Relaxed structures: MoO2

Films of MoO2 with (001) faces were cut to different thicknesses. Each has the bulk's composition, and bare surfaces. The in-plane lattice was held at the bulk's, and all atoms relaxed.

MoO2 (P42/mnm), relaxed in LDA (GPAW):
{"group": "P4_2/mnm", "cell": {"a": 4.851, "c": 2.667}, "sites": [["Mo", "2b", 0, 0, 0.5], ["O", "4g", 0.2184, 0.7816, 0]]}

MoO2 (P42/mnm), relaxed in PBEsol (SIESTA):
{"group": "P4_2/mnm", "cell": {"a": 4.908, "c": 2.7}, "sites": [["Mo", "2b", 0, 0, 0.5], ["O", "4g", 0.2179, 0.7821, 0]]}

The (001) surface of MoO2 (P42/mnm), 4.0 Å film, relaxed in LDA (GPAW) (doubtful):
9
Lattice="4.8508 0 0 0 4.8508 0 0 0 15.6806" pbc="T T F"
O 1.334 1.334 6.591
O 3.517 3.517 6.591
Mo 0 0 6.651
O 3.793 1.058 7.84
Mo 2.425 2.425 7.84
O 1.058 3.793 7.84
Mo 0 0 9.03
O 1.334 1.334 9.09
O 3.517 3.517 9.09

The (001) surface of MoO2 (P42/mnm), 4.0 Å film, relaxed in PBEsol (SIESTA):
9
Lattice="4.9082 0 0 0 4.9082 0 0 0 15.6806" pbc="T T F"
Mo 0 0 6.636
O 1.35 1.35 6.565
O 3.558 3.558 6.565
O 3.835 1.073 7.84
Mo 2.454 2.454 7.84
O 1.073 3.835 7.84
Mo 0 0 9.045
O 1.35 1.35 9.116
O 3.558 3.558 9.116

The (001) surface of MoO2 (P42/mnm), 5.4 Å film, relaxed in LDA (GPAW) (doubtful):
12
Lattice="4.8508 0 0 0 4.8508 0 0 0 17.0209" pbc="T T F"
O 1.304 1.304 6.545
O 3.547 3.547 6.545
Mo 0 0 6.797
Mo 2.425 2.425 7.765
O 3.783 1.068 7.891
O 1.068 3.783 7.891
O 1.357 1.357 9.13
O 3.494 3.494 9.13
Mo 0 0 9.256
Mo 2.425 2.425 10.224
O 3.729 1.122 10.476
O 1.122 3.729 10.476

The (001) surface of MoO2 (P42/mnm), 5.4 Å film, relaxed in PBEsol (SIESTA):
12
Lattice="4.9082 0 0 0 4.9082 0 0 0 17.0209" pbc="T T F"
O 1.316 1.316 6.491
O 3.592 3.592 6.491
Mo 0 0 6.779
Mo 2.454 2.454 7.751
O 3.828 1.08 7.905
O 1.08 3.828 7.905
O 1.374 1.374 9.116
O 3.534 3.534 9.116
Mo 0 0 9.27
Mo 2.454 2.454 10.242
O 3.771 1.138 10.53
O 1.138 3.771 10.53

The (001) surface of MoO2 (P42/mnm), 6.7 Å film, relaxed in LDA (GPAW) (doubtful):
15
Lattice="4.8508 0 0 0 4.8508 0 0 0 18.3612" pbc="T T F"
O 1.314 1.314 6.601
O 3.537 3.537 6.601
Mo 0 0 6.676
O 3.786 1.065 7.827
Mo 2.425 2.425 7.838
O 1.065 3.786 7.827
Mo 0 0 9.181
O 1.372 1.372 9.181
O 3.479 3.479 9.181
O 3.786 1.065 10.534
Mo 2.425 2.425 10.524
O 1.065 3.786 10.534
Mo 0 0 11.686
O 1.314 1.314 11.76
O 3.537 3.537 11.76

The (001) surface of MoO2 (P42/mnm), 6.7 Å film, relaxed in PBEsol (SIESTA):
15
Lattice="4.9082 0 0 0 4.9082 0 0 0 18.3612" pbc="T T F"
Mo 0 0 6.643
O 1.331 1.331 6.556
O 3.577 3.577 6.556
O 3.831 1.077 7.824
Mo 2.454 2.454 7.825
O 1.077 3.831 7.824
Mo 0 0 9.181
O 1.388 1.388 9.181
O 3.52 3.52 9.181
O 3.831 1.077 10.537
Mo 2.454 2.454 10.536
O 1.077 3.831 10.537
Mo 0 0 11.718
O 1.331 1.331 11.805
O 3.577 3.577 11.805
